Relaxed structures: PtNi2CuAl6

In PtNi2CuAl6, one Al atom in 18 (next to 6 Ni) was replaced by Si, Cd or Sn. All runs used one cell of 30 atoms, in which the atoms and the lattice relaxed.

PtNi2CuAl6 (P3m1), relaxed in PBEsol:
{"group": "P3m1", "cell": {"a": 4.094, "c": 9.931}, "sites": [["Al", "1a", 0, 0, 0.5007], ["Al", "1a", 0, 0, 0.9963], ["Al", "1b", "1/3", "2/3", 0.1874], ["Al", "1b", "1/3", "2/3", 0.6668], ["Al", "1c", "2/3", "1/3", 0.332], ["Al", "1c", "2/3", "1/3", 0.8125], ["Cu", "1c", "2/3", "1/3", 0.0816], ["Ni", "1b", "1/3", "2/3", 0.4268], ["Ni", "1c", "2/3", "1/3", 0.5711], ["Pt", "1b", "1/3", "2/3", 0.925]]}

PtNi2CuAl6 (P3m1), relaxed in r2SCAN+rVV10:
{"group": "P3m1", "cell": {"a": 4.09, "c": 9.921}, "sites": [["Al", "1a", 0, 0, 0.0038], ["Al", "1a", 0, 0, 0.4992], ["Al", "1b", "1/3", "2/3", 0.3334], ["Al", "1b", "1/3", "2/3", 0.8128], ["Al", "1c", "2/3", "1/3", 0.1874], ["Al", "1c", "2/3", "1/3", 0.6677], ["Cu", "1c", "2/3", "1/3", 0.918], ["Ni", "1b", "1/3", "2/3", 0.5736], ["Ni", "1c", "2/3", "1/3", 0.4285], ["Pt", "1b", "1/3", "2/3", 0.0755]]}

Si substituting for Al (next to 6 Ni) in PtNi2CuAl6 (P3m1), 1 in 18, relaxed in r2SCAN:
{"group": "P31m", "cell": {"a": 7.075, "c": 9.938}, "sites": [["Al", "1a", 0, 0, 0.9972], ["Al", "2b", "1/3", "2/3", 0.5003], ["Al", "2b", "1/3", "2/3", 0.9972], ["Al", "3c", 0, 0.3325, 0.8131], ["Al", "3c", 0, 0.3352, 0.331], ["Al", "3c", 0, 0.6645, 0.6671], ["Al", "3c", 0, 0.6674, 0.1868], ["Cu", "3c", 0, 0.3338, 0.0829], ["Ni", "3c", 0, 0.3239, 0.5706], ["Ni", "3c", 0, 0.6763, 0.4269], ["Pt", "3c", 0, 0.6665, 0.9234], ["Si", "1a", 0, 0, 0.5024]]}

Si substituting for Al (next to 6 Ni) in PtNi2CuAl6 (P3m1), 1 in 18, relaxed in PBEsol:
{"group": "P31m", "cell": {"a": 7.066, "c": 9.931}, "sites": [["Al", "1a", 0, 0, 0.9978], ["Al", "2b", "1/3", "2/3", 0.5001], ["Al", "2b", "1/3", "2/3", 0.9978], ["Al", "3c", 0, 0.3322, 0.8128], ["Al", "3c", 0, 0.3357, 0.3305], ["Al", "3c", 0, 0.6641, 0.6675], ["Al", "3c", 0, 0.6677, 0.1871], ["Cu", "3c", 0, 0.3338, 0.0821], ["Ni", "3c", 0, 0.3238, 0.5701], ["Ni", "3c", 0, 0.6764, 0.4274], ["Pt", "3c", 0, 0.6664, 0.924], ["Si", "1a", 0, 0, 0.5022]]}

Si substituting for Al (next to 6 Ni) in PtNi2CuAl6 (P3m1), 1 in 18, relaxed in r2SCAN+rVV10:
{"group": "P31m", "cell": {"a": 7.06, "c": 9.92}, "sites": [["Al", "1a", 0, 0, 0.0022], ["Al", "2b", "1/3", "2/3", 0.0023], ["Al", "2b", "1/3", "2/3", 0.4997], ["Al", "3c", 0, 0.3325, 0.8132], ["Al", "3c", 0, 0.3356, 0.3329], ["Al", "3c", 0, 0.6647, 0.6691], ["Al", "3c", 0, 0.6676, 0.187], ["Cu", "3c", 0, 0.6662, 0.9174], ["Ni", "3c", 0, 0.3238, 0.573], ["Ni", "3c", 0, 0.676, 0.4295], ["Pt", "3c", 0, 0.3335, 0.0766], ["Si", "1a", 0, 0, 0.4976]]}

Cd substituting for Al (next to 6 Ni) in PtNi2CuAl6 (P3m1), 1 in 18, relaxed in r2SCAN:
{"group": "P31m", "cell": {"a": 7.153, "c": 9.952}, "sites": [["Al", "1a", 0, 0, 0.9937], ["Al", "2b", "1/3", "2/3", 0.5007], ["Al", "2b", "1/3", "2/3", 0.9933], ["Al", "3c", 0, 0.3335, 0.8132], ["Al", "3c", 0, 0.3345, 0.3328], ["Al", "3c", 0, 0.6646, 0.6671], ["Al", "3c", 0, 0.6665, 0.1871], ["Cd", "1a", 0, 0, 0.5014], ["Cu", "3c", 0, 0.3329, 0.0812], ["Ni", "3c", 0, 0.3454, 0.5744], ["Ni", "3c", 0, 0.6552, 0.424], ["Pt", "3c", 0, 0.6671, 0.926]]}

Cd substituting for Al (next to 6 Ni) in PtNi2CuAl6 (P3m1), 1 in 18, relaxed in PBEsol:
{"group": "P31m", "cell": {"a": 7.138, "c": 9.947}, "sites": [["Al", "1a", 0, 0, 0.0053], ["Al", "2b", "1/3", "2/3", 0.0055], ["Al", "2b", "1/3", "2/3", 0.4995], ["Al", "3c", 0, 0.3341, 0.3329], ["Al", "3c", 0, 0.3343, 0.8128], ["Al", "3c", 0, 0.6659, 0.1871], ["Al", "3c", 0, 0.6668, 0.6676], ["Cd", "1a", 0, 0, 0.4987], ["Cu", "3c", 0, 0.6672, 0.9192], ["Ni", "3c", 0, 0.3449, 0.5756], ["Ni", "3c", 0, 0.6546, 0.4262], ["Pt", "3c", 0, 0.3328, 0.0739]]}

Cd substituting for Al (next to 6 Ni) in PtNi2CuAl6 (P3m1), 1 in 18, relaxed in r2SCAN+rVV10:
{"group": "P31m", "cell": {"a": 7.135, "c": 9.935}, "sites": [["Al", "1a", 0, 0, 0.0057], ["Al", "2b", "1/3", "2/3", 0.006], ["Al", "2b", "1/3", "2/3", 0.4993], ["Al", "3c", 0, 0.3336, 0.8129], ["Al", "3c", 0, 0.3352, 0.3329], ["Al", "3c", 0, 0.6657, 0.6674], ["Al", "3c", 0, 0.6664, 0.1869], ["Cd", "1a", 0, 0, 0.4986], ["Cu", "3c", 0, 0.6671, 0.919], ["Ni", "3c", 0, 0.3446, 0.576], ["Ni", "3c", 0, 0.6548, 0.4258], ["Pt", "3c", 0, 0.3329, 0.0741]]}

Sn substituting for Al (next to 6 Ni) in PtNi2CuAl6 (P3m1), 1 in 18, relaxed in r2SCAN:
{"group": "P31m", "cell": {"a": 7.162, "c": 9.932}, "sites": [["Al", "1a", 0, 0, 0.005], ["Al", "2b", "1/3", "2/3", 0.006], ["Al", "2b", "1/3", "2/3", 0.4995], ["Al", "3c", 0, 0.3297, 0.8139], ["Al", "3c", 0, 0.342, 0.3305], ["Al", "3c", 0, 0.6589, 0.6705], ["Al", "3c", 0, 0.6693, 0.1851], ["Cu", "3c", 0, 0.6661, 0.9186], ["Ni", "3c", 0, 0.3398, 0.5749], ["Ni", "3c", 0, 0.6599, 0.4268], ["Pt", "3c", 0, 0.3335, 0.0748], ["Sn", "1a", 0, 0, 0.4983]]}

Sn substituting for Al (next to 6 Ni) in PtNi2CuAl6 (P3m1), 1 in 18, relaxed in PBEsol:
{"group": "P31m", "cell": {"a": 7.151, "c": 9.923}, "sites": [["Al", "1a", 0, 0, 0.9956], ["Al", "2b", "1/3", "2/3", 0.5003], ["Al", "2b", "1/3", "2/3", 0.9948], ["Al", "3c", 0, 0.3294, 0.1864], ["Al", "3c", 0, 0.3418, 0.6698], ["Al", "3c", 0, 0.659, 0.329], ["Al", "3c", 0, 0.6695, 0.8145], ["Cu", "3c", 0, 0.666, 0.0806], ["Ni", "3c", 0, 0.3398, 0.4256], ["Ni", "3c", 0, 0.6598, 0.5726], ["Pt", "3c", 0, 0.3336, 0.9258], ["Sn", "1a", 0, 0, 0.5015]]}

Sn substituting for Al (next to 6 Ni) in PtNi2CuAl6 (P3m1), 1 in 18, relaxed in r2SCAN+rVV10:
{"group": "P31m", "cell": {"a": 7.145, "c": 9.913}, "sites": [["Al", "1a", 0, 0, 0.9956], ["Al", "2b", "1/3", "2/3", 0.5005], ["Al", "2b", "1/3", "2/3", 0.9946], ["Al", "3c", 0, 0.3297, 0.1861], ["Al", "3c", 0, 0.3419, 0.6695], ["Al", "3c", 0, 0.659, 0.3293], ["Al", "3c", 0, 0.6693, 0.8147], ["Cu", "3c", 0, 0.6661, 0.0811], ["Ni", "3c", 0, 0.3397, 0.4251], ["Ni", "3c", 0, 0.66, 0.573], ["Pt", "3c", 0, 0.3335, 0.9252], ["Sn", "1a", 0, 0, 0.5017]]}
